Mg8ZnCdO10 (C2/m)

This crystal was modelled from Mg4ZnO5 (Immm; itself made from MgO by substitution) by replacing 50% of the Zn by Cd in an ordered pattern.

Structure relaxed by PBE in the program VASP. Also run on that structure: the hybrid HSE06@PBE (GPAW) and SCAN (VASP). Relaxed separately: the machine-learned potential SevenNet-0+D3(BJ).

Computing times, on virtual CPUs of a shared server
Method | k-points | One run
PBE (VASP) | 4×4×4 | not given
SCAN (VASP) | 4×4×4 | not given
HSE06@PBE (GPAW) | 2×2×2 | 8.2 min on 4 CPUs
SevenNet-0+D3(BJ) | n/a | under 1 s on 1 CPU
One run is the wall time to compute the 20-atom cell from scratch, at fixed geometry with those k-points, plus any analysis of its bands, orbitals and charges, which differs between methods.

In PBE, the valence edge lies off the points of symmetry and was only roughly located, which at times puts the hole mass 10% or more off.

Band gap (eV): PBE gives 2.62, HSE06@PBE gives 4.30, SCAN gives 3.22
Formation energy (eV/atom): PBE gives −2.383, SevenNet-0+D3(BJ) gives −2.518
Volume per atom (Å³): PBE gives 10.11, SevenNet-0+D3(BJ) gives 9.83
Bulk modulus (GPa): SevenNet-0+D3(BJ) gives 150
Harmonic-mean electron mass (m_e): PBE gives 0.318, SCAN gives 0.346
Harmonic-mean hole mass (m_e): PBE gives 2.09, SCAN gives 2.00

In PBE the gap is indirect; the valence edge is mainly O p.

At 0 K, SevenNet-0+D3(BJ) finds no imaginary vibration in a supercell of 80 atoms.

Monoclinic, C2/m (No. 12), with a = 5.283 Å, b = 15.356 Å, c = 5.283 Å, β = 109.4°
O 8j (0.255, 0.1092, 0.255), 4i (0.264, 0, 0.736), 8j (0.252, 0.3005, 0.249)
Mg 4h (0, 0.1028, 1/2), 4g (0, 0.3973, 0), 4h (0, 0.2978, 1/2), 4g (0, 0.2028, 0)
Cd 2a (0, 0, 0)
Zn 2d (0, 1/2, 1/2)

Mg has 6 O at 2.07 to 2.20 Å; Zn has 6 O at 2.03 to 2.25 Å; Cd has 6 O at 2.28 to 2.29 Å.